Relaxed structures: GeBiSbSe4

In a sheet of GeBiSbSe4, every Bi atom was replaced by Ga, Y or In. Each began in the structure of GeBiSbSe4, and the atoms and the in-plane lattice relaxed within its symmetry.

A sheet of GeGaSbSe4, unstable to distortion according to a learned potential, relaxed in PBE (VASP):
14
Lattice="6.8686 0 0 0 3.8775 0 0 0 22.8229" pbc="T T F"
Se 2.008 0.969 6.271
Se 5.541 2.908 6.49
Ga 6.768 0.969 7.699
Sb 3.135 2.908 7.867
Se 0.55 2.908 9.485
Se 4.114 0.969 9.944
Ge 1.78 0.969 11.283
Ge 5.089 2.908 11.54
Se 2.755 2.908 12.879
Se 6.319 0.969 13.338
Sb 3.734 0.969 14.956
Ga 0.101 2.908 15.124
Se 1.328 0.969 16.333
Se 4.861 2.908 16.552

A sheet of GeYSbSe4, relaxed in PBE (VASP):
14
Lattice="7.1802 0 0 0 4.0596 0 0 0 23.1806" pbc="T T F"
Se 1.818 1.015 6.45
Se 5.364 3.045 6.491
Sb 3.063 3.045 7.8
Y 6.549 1.015 8.128
Se 4.292 1.015 9.903
Se 0.503 3.045 9.861
Ge 5.464 3.045 11.224
Ge 1.716 1.015 11.957
Se 6.678 1.015 13.32
Se 2.888 3.045 13.277
Y 0.631 3.045 15.052
Sb 4.118 1.015 15.381
Se 1.816 1.015 16.689
Se 5.362 3.045 16.73

A sheet of GeInSbSe4, relaxed in PBE (VASP):
14
Lattice="7.008 0 0 0 4.0116 0 0 0 23.0528" pbc="T T F"
Se 1.835 1.003 6.473
Se 5.333 3.009 6.557
Sb 3.006 3.009 7.941
In 6.501 1.003 8.041
Se 0.479 3.009 9.81
Se 4.199 1.003 9.951
Ge 5.27 3.009 11.387
Ge 1.738 1.003 11.666
Se 2.809 3.009 13.102
Se 6.529 1.003 13.243
In 0.507 3.009 15.011
Sb 4.002 1.003 15.112
Se 1.675 1.003 16.496
Se 5.173 3.009 16.58

A sheet of GeYSbSe4, held on the lattice of GeBiSbSe4, relaxed in PBE (VASP):
14
Lattice="7.1796 0 0 0 4.0901 0 0 0 23.1938" pbc="T T F"
Se 1.835 1.023 6.48
Se 5.377 3.068 6.515
Sb 3.075 3.068 7.823
Y 6.558 1.023 8.143
Se 4.301 1.023 9.917
Se 0.504 3.068 9.873
Ge 5.465 3.068 11.234
Ge 1.714 1.023 11.96
Se 6.675 1.023 13.321
Se 2.879 3.068 13.277
Y 0.621 3.068 15.051
Sb 4.105 1.023 15.371
Se 1.803 1.023 16.678
Se 5.344 3.068 16.714
